Crystal record: Ca2AuSb (P4/mmm)

Ca2AuSb was derived from Sr2AuSb (P4/mmm) by replacing Sr by Ca.

How was it computed?
PBEsol: plane-wave DFT (our DFT code), gave the structure

Computing times, on virtual CPUs of a shared AMD EPYC server
Method | k-points | One run
PBEsol (our DFT code) | 7×7×10 | 16 s on 1 CPU
r2SCAN (our DFT code) | 7×7×10 | 24 s on 1 CPU
HSE06 (our DFT code) | 6×6×8 | 52 s on 2 CPUs
HISS+SOC (our DFT code) | 6×6×8 | 97 s on 8 CPUs
One run is the wall time to compute the 4-atom cell from scratch, at fixed geometry with those k-points, plus any analysis of its bands, orbitals and charges, which differs between methods.

The plasma energy is the unscreened one, from the bands' slopes on the Fermi surface, which was sampled on a fine grid of its own, and not on the k-mesh. It is not the plasmon's energy, which is shifted by transitions between bands. Among metals that have been measured, Drude fits to optical data mostly come within 10% of such values for simple and noble metals. They are up to about 40% lower for transition metals and their compounds, and lower still for strongly correlated ones. The mean over directions is a root mean square, and can be far from the value in any one direction: here the values in the basal plane and along c differ by a factor of up to 2.2. Spin-orbit coupling can matter with Au: in tests on metals with 5d elements, it lowered the plasma energy by 5% typically and 17% at most. The product ρλ of resistivity and mean free path follows from the Fermi surface alone, which was sampled on a fine grid of its own, and not on the k-mesh. It assumes one mean free path λ for all electrons, and gives neither ρ nor λ by itself. The smaller it is, the less resistivity a thin film's or wire's surfaces add. As a guide to real films it is rough: among metals that have been measured, fits to resistivity against thickness match it for some, and are larger for most, at times tenfold. The mean over directions is a harmonic one, and can be far from the value in any one direction: here the values in the basal plane and along c differ by a factor of up to 4.1. Spin-orbit coupling can matter with Au: in tests on W and Pt, it raised ρλ by 10 to 25%.

Where are the atoms?
data_Ca2AuSb
_symmetry_space_group_name_H-M 'P4/mmm'
_symmetry_Int_Tables_number 123
_cell_length_a 5.146
_cell_length_b 5.146
_cell_length_c 3.795
_cell_angle_alpha 90
_cell_angle_beta 90
_cell_angle_gamma 90
loop_
_atom_site_label
_atom_site_fract_x
_atom_site_fract_y
_atom_site_fract_z
Ca1 0 0.5 0.5
Sb1 0.5 0.5 0
Au1 0 0 0

What does the calculation predict?
Formation energy (eV/atom): PBEsol gives −0.845
Volume per atom (Å³): PBEsol gives 25.12
Drude plasma energy (mean over directions), in eV: PBEsol gives 4.01
Resistivity times mean free path, ρλ (mean over directions), in 10⁻¹⁶ Ω m²: PBEsol gives 22.8

It has no band gap in PBEsol. It has none in HSE06 or HISS+SOC either.

What is known of its stability?
At 0 K, PBEsol in the program VASP finds no imaginary vibration at the zone centre, though the machine-learned potential PET-OMat-S finds a vibration that is very soft or unstable.